Pt2NiCu2Al5 (Cm)

Pt2NiCu2Al5 was modelled from Ru2NiCu2Al5 (Cm; itself made from AlCu by substitution) by replacing Ru by Co, then replacing Co by Pt.

The geometry is from r2SCAN (our DFT code, 500 eV cutoff) under symmetry constraints. Values from the machine-learned potential MACE-MPA-0 follow a separate relaxation.

Computing times, on virtual CPUs of a shared AMD EPYC server
Method | k-points | One run
r2SCAN (our DFT code) | 8×8×8 | 3.4 min on 1 CPU
r2SCAN (VASP) | 8×8×8 | not given
r2SCAN (our DFT code, second run) | 8×8×8 | 2 min on 1 CPU
HSE06 (our DFT code) | 8×8×8 | 97 s on 12 CPUs
HSEsol (our DFT code) | 8×8×8 | 1.7 min on 12 CPUs
MACE-MPA-0 | n/a | under 1 s on 1 CPU
One run is the wall time to compute the 10-atom cell from scratch, at fixed geometry with those k-points, plus any analysis of its bands, orbitals and charges, which differs between methods.

The properties listed below are for a state with no moment on Ni. The density of states is a broadened average over interpolated bands, and can be 20% or more from the value at the Fermi level itself.

data_Pt2NiCu2Al5
_symmetry_space_group_name_H-M 'Cm'
_symmetry_Int_Tables_number 8
_cell_length_a 12.09
_cell_length_b 4.116
_cell_length_c 6.899
_cell_angle_alpha 90
_cell_angle_beta 123.44
_cell_angle_gamma 90
loop_
_atom_site_label
_atom_site_fract_x
_atom_site_fract_y
_atom_site_fract_z
Al1 0.5073 0 0.5143
Al2 0.1608 0 0.8416
Al3 0.8337 0 0.133
Al4 0.369 0 0.7601
Al5 0.6278 0 0.2536
Ni1 0.7412 0 0.7154
Cu1 0.992 0 0.0097
Cu2 0.1043 0 0.4424
Pt1 0.254 0 0.2575
Pt2 0.9099 0 0.5723

Property | r2SCAN | MACE-MPA-0
Formation energy (eV/atom) | −0.649 | −0.617
Volume per atom (Å³) | 14.32 | 14.66
Bulk modulus (GPa) | n/a | 135
Density of states at E_F (states/eV per atom) | 0.26 | n/a

It has no band gap in r2SCAN. It has none in HSE06 or HSEsol either.

At 0 K, MACE-MPA-0 finds no imaginary vibration in a supercell of 80 atoms.